Relaxed structures: ZrIr5P

In ZrIr5P, every Ir atom was replaced by Cu or Au. Each began in the structure of ZrIr5P, and the atoms and the lattice relaxed within its symmetry.

ZrIr5P (P4/mmm), relaxed in WC (GPAW):
{"group": "P4/mmm", "cell": {"a": 3.944, "c": 6.706}, "sites": [["Ir", "1c", 0.5, 0.5, 0], ["Ir", "4i", 0, 0.5, 0.2939], ["P", "1d", 0.5, 0.5, 0.5], ["Zr", "1a", 0, 0, 0]]}

ZrIr5P (P4/mmm), relaxed in vdW-DF3-opt2 (Quantum ESPRESSO):
{"group": "P4/mmm", "cell": {"a": 3.96, "c": 6.736}, "sites": [["Ir", "1c", 0.5, 0.5, 0], ["Ir", "4i", 0, 0.5, 0.294], ["P", "1d", 0.5, 0.5, 0.5], ["Zr", "1a", 0, 0, 0]]}

ZrCu5P (P4/mmm), unstable to distortion according to a learned potential, relaxed in PBEsol (our DFT code):
{"group": "P4/mmm", "cell": {"a": 3.831, "c": 6.662}, "sites": [["Cu", "1c", 0.5, 0.5, 0], ["Cu", "4i", 0, 0.5, 0.2945], ["P", "1d", 0.5, 0.5, 0.5], ["Zr", "1a", 0, 0, 0]]}

ZrCu5P (P4/mmm), unstable to distortion according to a learned potential, relaxed in vdW-DF3-opt2 (Quantum ESPRESSO):
{"group": "P4/mmm", "cell": {"a": 3.847, "c": 6.728}, "sites": [["Cu", "1c", 0.5, 0.5, 0], ["Cu", "4i", 0, 0.5, 0.2922], ["P", "1d", 0.5, 0.5, 0.5], ["Zr", "1a", 0, 0, 0]]}

ZrCu5P (P4/mmm), unstable to distortion according to a learned potential, relaxed in r2SCAN+SOC (our DFT code):
{"group": "P4/mmm", "cell": {"a": 3.85, "c": 6.737}, "sites": [["Cu", "1c", 0.5, 0.5, 0], ["Cu", "4i", 0, 0.5, 0.2944], ["P", "1d", 0.5, 0.5, 0.5], ["Zr", "1a", 0, 0, 0]]}

ZrCu5P (P4/mmm), unstable to distortion according to a learned potential, relaxed in HSE06 (our DFT code):
{"group": "P4/mmm", "cell": {"a": 3.933, "c": 6.638}, "sites": [["Cu", "1c", 0.5, 0.5, 0], ["Cu", "4i", 0, 0.5, 0.2961], ["P", "1d", 0.5, 0.5, 0.5], ["Zr", "1a", 0, 0, 0]]}

ZrAu5P (P4/mmm), unstable to distortion according to a learned potential, relaxed in PBEsol (our DFT code):
{"group": "P4/mmm", "cell": {"a": 4.144, "c": 7.392}, "sites": [["Au", "1c", 0.5, 0.5, 0], ["Au", "4i", 0, 0.5, 0.2784], ["P", "1d", 0.5, 0.5, 0.5], ["Zr", "1a", 0, 0, 0]]}

ZrAu5P (P4/mmm), unstable to distortion according to a learned potential, relaxed in WC (GPAW):
{"group": "P4/mmm", "cell": {"a": 4.184, "c": 7.376}, "sites": [["Au", "1c", 0.5, 0.5, 0], ["Au", "4i", 0, 0.5, 0.2781], ["P", "1d", 0.5, 0.5, 0.5], ["Zr", "1a", 0, 0, 0]]}

ZrAu5P (P4/mmm), unstable to distortion according to a learned potential, relaxed in vdW-DF3-opt2 (Quantum ESPRESSO):
{"group": "P4/mmm", "cell": {"a": 4.189, "c": 7.442}, "sites": [["Au", "1c", 0.5, 0.5, 0], ["Au", "4i", 0, 0.5, 0.2766], ["P", "1d", 0.5, 0.5, 0.5], ["Zr", "1a", 0, 0, 0]]}

ZrAu5P (P4/mmm), unstable to distortion according to a learned potential, relaxed in r2SCAN+SOC (our DFT code):
{"group": "P4/mmm", "cell": {"a": 4.162, "c": 7.487}, "sites": [["Au", "1c", 0.5, 0.5, 0], ["Au", "4i", 0, 0.5, 0.2765], ["P", "1d", 0.5, 0.5, 0.5], ["Zr", "1a", 0, 0, 0]]}

ZrAu5P (P4/mmm), unstable to distortion according to a learned potential, relaxed in HSE06 (our DFT code):
{"group": "P4/mmm", "cell": {"a": 4.194, "c": 7.427}, "sites": [["Au", "1c", 0.5, 0.5, 0], ["Au", "4i", 0, 0.5, 0.2772], ["P", "1d", 0.5, 0.5, 0.5], ["Zr", "1a", 0, 0, 0]]}

ZrCu5P (P4/mmm), held on the lattice of ZrIr5P, relaxed in r2SCAN (our DFT code):
{"group": "P4/mmm", "cell": {"a": 3.955, "c": 6.722}, "sites": [["Cu", "1c", 0.5, 0.5, 0], ["Cu", "4i", 0, 0.5, 0.294], ["P", "1d", 0.5, 0.5, 0.5], ["Zr", "1a", 0, 0, 0]]}

ZrCu5P (P4/mmm), held on the lattice of ZrIr5P, relaxed in PBEsol (our DFT code):
{"group": "P4/mmm", "cell": {"a": 3.937, "c": 6.689}, "sites": [["Cu", "1c", 0.5, 0.5, 0], ["Cu", "4i", 0, 0.5, 0.294], ["P", "1d", 0.5, 0.5, 0.5], ["Zr", "1a", 0, 0, 0]]}

ZrCu5P (P4/mmm), held on the lattice of ZrIr5P, relaxed in vdW-DF3-opt2 (Quantum ESPRESSO):
{"group": "P4/mmm", "cell": {"a": 3.96, "c": 6.736}, "sites": [["Cu", "1c", 0.5, 0.5, 0], ["Cu", "4i", 0, 0.5, 0.2912], ["P", "1d", 0.5, 0.5, 0.5], ["Zr", "1a", 0, 0, 0]]}

ZrCu5P (P4/mmm), held on the lattice of ZrIr5P, relaxed in r2SCAN+SOC (our DFT code):
{"group": "P4/mmm", "cell": {"a": 3.953, "c": 6.728}, "sites": [["Cu", "1c", 0.5, 0.5, 0], ["Cu", "4i", 0, 0.5, 0.2939], ["P", "1d", 0.5, 0.5, 0.5], ["Zr", "1a", 0, 0, 0]]}

ZrCu5P (P4/mmm), held on the lattice of ZrIr5P, relaxed in HSE06 (our DFT code):
{"group": "P4/mmm", "cell": {"a": 3.936, "c": 6.694}, "sites": [["Cu", "1c", 0.5, 0.5, 0], ["Cu", "4i", 0, 0.5, 0.296], ["P", "1d", 0.5, 0.5, 0.5], ["Zr", "1a", 0, 0, 0]]}
